Orthorhombic Mg2CdWSe6 from first principles

This crystal was modelled from Sr2CdWO6 (I4/m) by relaxing it anew from a structure of space group Pmm2, then replacing Sr by Mg, then replacing O by Se.

Our DFT code relaxed the cell in r2SCAN, with our DFT code's soft PAW datasets, plane waves to 500 eV, Gaussian smearing of 0.1 eV. That geometry also served for the hybrid HSE06@PBE (GPAW). A copy was also relaxed with PBEsol (GPAW).

Computing times, on virtual CPUs of a shared Intel Xeon (Granite Rapids) server
Method | k-points | One run
r2SCAN (our DFT code) | 6×6×6 | not given
r2SCAN (GPAW) | 6×6×6 | 14 min on 8 CPUs
PBEsol (GPAW) | 6×6×6 | 3.3 min on 8 CPUs
TPSS (VASP) | 6×6×6 | not given
HSE06@PBE (GPAW) | 3×3×3 | 6.4 min on 4 CPUs
One run is the wall time to compute the 10-atom cell from scratch, at fixed geometry with those k-points, plus any analysis of its bands, orbitals and charges, which differs between methods.

A machine-learned potential finds that this structure, once disturbed, distorts and gains at least 119 meV per atom. The HSE06@PBE k-mesh misses a band edge, which was reached by a step of 0.14 eV along the r2SCAN bands. Spin-orbit coupling is left out of the properties listed below, though the crystal holds W. In r2SCAN, the conduction edge lies off the points of symmetry and was only roughly located, which at times puts the electron mass 10% or more off.

Method | Band gap (eV) | Formation energy (eV/atom) | Volume per atom (Å³) | Harmonic-mean electron mass (m_e)
r2SCAN | 0.43 | −0.557 | 30.81 | 0.327
HSE06@PBE | 0.95 | n/a | n/a | n/a
PBEsol | 0.15 | −0.407 | 29.78 | n/a

In r2SCAN the gap is indirect; the valence edge is mainly Se p; the conduction edge is mainly W d.

At 0 K, local-orbital LDA in the program SIESTA finds no imaginary vibration at the zone centre, though the machine-learned potential PET-OMAD-S finds it unstable, with imaginary vibration at the zone centre (down to 34i cm⁻¹).

data_Mg2CdWSe6
_symmetry_space_group_name_H-M 'Imm2'
_symmetry_Int_Tables_number 44
_cell_length_a 7.806
_cell_length_b 8.083
_cell_length_c 9.767
_cell_angle_alpha 90
_cell_angle_beta 90
_cell_angle_gamma 90
loop_
_atom_site_label
_atom_site_fract_x
_atom_site_fract_y
_atom_site_fract_z
Se1 0.2546 0 0.9007
Se2 0.1941 0 0.2963
Se3 0 0.2912 0.0909
Mg1 0 0.2593 0.3549
Cd1 0.5 0 0.3636
W1 0 0 0.0408